Relaxed structures: ZrTiSe4

One point defect at a time was put into ZrTiSe4: Se vacancy (next to 2 Ti and 1 Zr); Ti-on-Zr antisite. The perfect cell has 36 atoms. Its lattice was held, and the atoms relaxed.

A neutral Se vacancy (next to 2 Ti and 1 Zr) in ZrTiSe4 (C2/m), 36-atom cell, relaxed in r2SCAN+D3(BJ):
35
Lattice="4.1204 -5.505 5.5212 -4.1204 -5.505 -5.5212 9.6178 -5.505 -5.9473" pbc="T T T"
Zr 5.504 -11.01 -11.412
Ti 4.005 -8.868 -8.829
Se 1.916 -9.226 -7.43
Se 5.061 -7.354 -7.092
Zr 2.757 -7.352 -5.74
Se 7.25 -12.737 -4.786
Se 7.25 -9.283 -4.786
Se 7.356 -5.505 -4.496
Se 0.438 -7.334 -4.396
Se 10.47 -14.659 -4.163
Se 10.585 -11.01 -4.242
Se 10.47 -7.361 -4.163
Se 3.673 -9.217 -4.061
Se 3.688 -5.505 -4.038
Ti 8.125 -7.647 -3.308
Ti 8.25 -11.01 -3.062
Ti 1.398 -5.505 -2.941
Ti 1.383 -9.132 -2.758
Se 5.952 -11.01 -1.92
Se 6.036 -7.289 -1.909
Se -0.893 -9.171 -1.679
Se -0.908 -5.505 -1.685
Se -0.893 -1.839 -1.679
Se 9.181 -9.162 -1.571
Se 2.327 -11.01 -1.264
Se 2.402 -7.347 -1.317
Se 2.402 -3.663 -1.317
Zr 6.877 -9.163 -0.218
Zr 0.111 -7.298 -0.037
Zr 6.59 -5.505 -0.006
Zr 0.111 -3.712 -0.037
Se 4.558 -9.181 1.125
Se 4.43 -5.505 1.2
Se 7.793 -7.298 1.46
Ti 5.503 -7.383 2.763

A neutral Se vacancy (next to 2 Ti and 1 Zr) in ZrTiSe4 (C2/m), 36-atom cell, relaxed in rVV10:
35
Lattice="4.1241 -5.5617 5.5601 -4.1241 -5.5617 -5.5601 9.6758 -5.5617 -6.026" pbc="T T T"
Zr 5.557 -11.123 -11.527
Ti 4.041 -8.965 -8.93
Se 1.926 -9.326 -7.507
Se 5.128 -7.43 -7.161
Zr 2.789 -7.434 -5.799
Se 7.267 -12.87 -4.858
Se 7.267 -9.377 -4.858
Se 7.365 -5.562 -4.584
Se 0.429 -7.408 -4.453
Se 10.668 -11.123 -4.306
Se 10.546 -14.813 -4.214
Se 10.546 -7.434 -4.214
Se 3.733 -9.308 -4.097
Se 3.735 -5.562 -4.07
Ti 8.165 -7.72 -3.37
Ti 8.293 -11.123 -3.095
Ti 1.409 -5.562 -2.99
Ti 1.397 -9.224 -2.773
Se 5.965 -11.124 -1.961
Se 6.05 -7.359 -1.947
Se -0.914 -9.267 -1.705
Se -0.941 -5.562 -1.701
Se -0.914 -1.857 -1.705
Se 9.252 -9.255 -1.601
Se 2.365 -11.123 -1.265
Se 2.44 -7.426 -1.32
Se 2.44 -3.698 -1.32
Zr 6.913 -9.251 -0.239
Zr 0.112 -7.369 -0.041
Zr 6.628 -5.562 -0.012
Zr 0.112 -3.754 -0.041
Se 4.553 -9.277 1.107
Se 4.431 -5.562 1.185
Se 7.857 -7.377 1.464
Ti 5.521 -7.461 2.787

A neutral Ti-on-Zr antisite in ZrTiSe4 (C2/m), 36-atom cell, relaxed in r2SCAN+D3(BJ):
{"group": "C2/m", "cell": {"a": 13.778, "b": 11.01, "c": 12.718, "beta": 117.66}, "sites": [["Se", "4i", 0.1213, 0, 0.226], ["Se", "4i", 0.1246, 0, 0.7358], ["Se", "4i", 0.1275, 0.5, 0.4749], ["Se", "4i", 0.1278, 0.5, 0.9754], ["Se", "8j", 0.1243, 0.3333, 0.2348], ["Se", "8j", 0.1245, 0.3321, 0.736], ["Se", "8j", 0.1247, 0.1595, 0.9771], ["Se", "8j", 0.1276, 0.1661, 0.4733], ["Ti", "2a", 0, 0, 0], ["Ti", "4i", 0.0011, 0.5, 0.7517], ["Ti", "8j", 0, 0.1653, 0.2482], ["Zr", "2c", 0, 0, 0.5], ["Zr", "4g", 0, 0.3307, 0], ["Zr", "4h", 0, 0.3333, 0.5]]}

A neutral Ti-on-Zr antisite in ZrTiSe4 (C2/m), 36-atom cell, relaxed in rVV10:
{"group": "C2/m", "cell": {"a": 13.845, "b": 11.123, "c": 12.848, "beta": 117.83}, "sites": [["Se", "4i", 0.1234, 0, 0.2272], ["Se", "4i", 0.1268, 0, 0.7368], ["Se", "4i", 0.1298, 0.5, 0.4763], ["Se", "4i", 0.13, 0.5, 0.9767], ["Se", "8j", 0.1266, 0.3332, 0.2358], ["Se", "8j", 0.1267, 0.3322, 0.7369], ["Se", "8j", 0.1271, 0.1597, 0.9784], ["Se", "8j", 0.1298, 0.1661, 0.4747], ["Ti", "2a", 0, 0, 0], ["Ti", "4i", 0.0011, 0.5, 0.7518], ["Ti", "8j", 0, 0.1653, 0.7518], ["Zr", "2c", 0, 0, 0.5], ["Zr", "4g", 0, 0.3306, 0], ["Zr", "4h", 0, 0.3333, 0.5]]}
